Relaxed structures: NbWSe4

Sheets with different numbers of (100) layers were taken from layered NbWSe4, stacked as in the bulk. Indices refer to the conventional cell of the ordered crystal (C2/m). On the hexagonal axes of the simpler crystal in which Nb and W aren't told apart, (100) is of the type {0001}. Each sheet stands free in vacuum, and its atoms and in-plane lattice relaxed.

A sheet of NbWSe4 (C2/m), 1 layer, relaxed in PBE+D3(BJ) (VASP):
6
Lattice="5.8283 0 0 0 3.3637 0 0 0 16.4303" pbc="T T F"
Se 4.868 1.682 6.497
Se 1.915 0 6.57
Nb 3.934 0 8.216
W 0.906 1.682 8.216
Se 1.915 0 9.862
Se 4.868 1.682 9.934

A sheet of NbWSe4 (C2/m), 2 layers, relaxed in PBE+D3(BJ) (VASP):
12
Lattice="5.8095 0 0 0 3.3524 0 0 0 22.7249" pbc="T T F"
Se 4.866 1.676 6.472
Se 1.92 0 6.553
Nb 3.936 0 8.204
W 0.913 1.676 8.209
Se 1.923 0 9.849
Se 4.861 1.676 9.921
Se 3.844 0 12.804
Se 0.972 1.676 12.876
W 1.983 0 14.516
Nb 4.769 1.676 14.521
Se 0.976 1.676 16.171
Se 3.839 0 16.252
